Relaxed structures: AlBN2

Biaxial strain was applied to AlBN2 in the (100) plane. Positive strain is tensile. Indices refer to the conventional cell of the ordered crystal (Pmc21). The atoms and the rest of the lattice relaxed, so that the only stress is the imposed one.

AlBN2 (Pmc21), relaxed in r2SCAN (VASP):
{"group": "Pmc2_1", "cell": {"a": 2.825, "b": 5.003, "c": 4.554}, "sites": [["Al", "2b", 0.5, 0.1783, 0.9925], ["B", "2a", 0, 0.3499, 0.5037], ["N", "2a", 0, 0.3725, 0.8489], ["N", "2b", 0.5, 0.1896, 0.4049]]}

AlBN2 (Pmc21), relaxed in optPBE-vdW (VASP):
{"group": "Pmc2_1", "cell": {"a": 2.845, "b": 5.039, "c": 4.592}, "sites": [["Al", "2b", 0.5, 0.1782, 0.9929], ["B", "2a", 0, 0.3503, 0.5036], ["N", "2a", 0, 0.3729, 0.8484], ["N", "2b", 0.5, 0.1902, 0.4052]]}

AlBN2 (Pmc21), -1.2% biaxial strain in the (100) plane, relaxed in r2SCAN (VASP):
{"group": "Pmc2_1", "cell": {"a": 2.842, "b": 4.943, "c": 4.5}, "sites": [["Al", "2b", 0.5, 0.1785, 0.991], ["B", "2a", 0, 0.3498, 0.504], ["N", "2a", 0, 0.3714, 0.8497], ["N", "2b", 0.5, 0.1904, 0.4053]]}

AlBN2 (Pmc21), -1.2% biaxial strain in the (100) plane, relaxed in PBEsol (Quantum ESPRESSO):
{"group": "Pmc2_1", "cell": {"a": 2.834, "b": 4.955, "c": 4.504}, "sites": [["Al", "2b", 0.5, 0.1785, 0.9912], ["B", "2a", 0, 0.3495, 0.5035], ["N", "2a", 0, 0.3735, 0.8481], ["N", "2b", 0.5, 0.1917, 0.4072]]}

AlBN2 (Pmc21), -1.2% biaxial strain in the (100) plane, relaxed in optPBE-vdW (VASP):
{"group": "Pmc2_1", "cell": {"a": 2.861, "b": 4.978, "c": 4.537}, "sites": [["Al", "2b", 0.5, 0.1784, 0.9915], ["B", "2a", 0, 0.3502, 0.5039], ["N", "2a", 0, 0.3718, 0.8491], ["N", "2b", 0.5, 0.191, 0.4055]]}

AlBN2 (Pmc21), -2.4% biaxial strain in the (100) plane, relaxed in r2SCAN (VASP):
{"group": "Pmc2_1", "cell": {"a": 2.862, "b": 4.883, "c": 4.445}, "sites": [["Al", "2b", 0.5, 0.1789, 0.9893], ["B", "2a", 0, 0.3497, 0.5042], ["N", "2a", 0, 0.3701, 0.8507], ["N", "2b", 0.5, 0.1915, 0.4058]]}

AlBN2 (Pmc21), -2.4% biaxial strain in the (100) plane, relaxed in PBEsol (Quantum ESPRESSO):
{"group": "Pmc2_1", "cell": {"a": 2.855, "b": 4.895, "c": 4.45}, "sites": [["Al", "2b", 0.5, 0.179, 0.9896], ["B", "2a", 0, 0.3492, 0.5036], ["N", "2a", 0, 0.3721, 0.8492], ["N", "2b", 0.5, 0.1928, 0.4076]]}

AlBN2 (Pmc21), -2.4% biaxial strain in the (100) plane, relaxed in optPBE-vdW (VASP):
{"group": "Pmc2_1", "cell": {"a": 2.881, "b": 4.918, "c": 4.482}, "sites": [["Al", "2b", 0.5, 0.1789, 0.9899], ["B", "2a", 0, 0.3501, 0.5041], ["N", "2a", 0, 0.3704, 0.8501], ["N", "2b", 0.5, 0.192, 0.406]]}

AlBN2 (Pmc21), -3.6% biaxial strain in the (100) plane, relaxed in r2SCAN (VASP):
{"group": "Pmc2_1", "cell": {"a": 2.886, "b": 4.823, "c": 4.39}, "sites": [["Al", "2b", 0.5, 0.1795, 0.9872], ["B", "2a", 0, 0.3497, 0.5045], ["N", "2a", 0, 0.3684, 0.852], ["N", "2b", 0.5, 0.193, 0.4063]]}

AlBN2 (Pmc21), -3.6% biaxial strain in the (100) plane, relaxed in PBEsol (Quantum ESPRESSO):
{"group": "Pmc2_1", "cell": {"a": 2.879, "b": 4.835, "c": 4.395}, "sites": [["Al", "2b", 0.5, 0.1795, 0.9875], ["B", "2a", 0, 0.349, 0.5038], ["N", "2a", 0, 0.3704, 0.8505], ["N", "2b", 0.5, 0.1942, 0.4081]]}

AlBN2 (Pmc21), -3.6% biaxial strain in the (100) plane, relaxed in optPBE-vdW (VASP):
{"group": "Pmc2_1", "cell": {"a": 2.905, "b": 4.857, "c": 4.427}, "sites": [["Al", "2b", 0.5, 0.1794, 0.9879], ["B", "2a", 0, 0.3501, 0.5044], ["N", "2a", 0, 0.3688, 0.8513], ["N", "2b", 0.5, 0.1934, 0.4065]]}

AlBN2 (Pmc21), -3.6% biaxial strain in the (100) plane, other dimensions held, relaxed in r2SCAN (VASP):
{"group": "Pmc2_1", "cell": {"a": 2.825, "b": 4.823, "c": 4.39}, "sites": [["Al", "2b", 0.5, 0.179, 0.9892], ["B", "2a", 0, 0.3484, 0.5037], ["N", "2a", 0, 0.3704, 0.8506], ["N", "2b", 0.5, 0.1915, 0.4065]]}

AlBN2 (Pmc21), -3.6% biaxial strain in the (100) plane, other dimensions held, relaxed in PBEsol (Quantum ESPRESSO):
{"group": "Pmc2_1", "cell": {"a": 2.817, "b": 4.835, "c": 4.395}, "sites": [["Al", "2b", 0.5, 0.179, 0.9896], ["B", "2a", 0, 0.3478, 0.5031], ["N", "2a", 0, 0.3725, 0.8491], ["N", "2b", 0.5, 0.1925, 0.4083]]}

AlBN2 (Pmc21), -3.6% biaxial strain in the (100) plane, other dimensions held, relaxed in optPBE-vdW (VASP):
{"group": "Pmc2_1", "cell": {"a": 2.845, "b": 4.857, "c": 4.427}, "sites": [["Al", "2b", 0.5, 0.1789, 0.9898], ["B", "2a", 0, 0.3487, 0.5036], ["N", "2a", 0, 0.3707, 0.8499], ["N", "2b", 0.5, 0.1919, 0.4067]]}
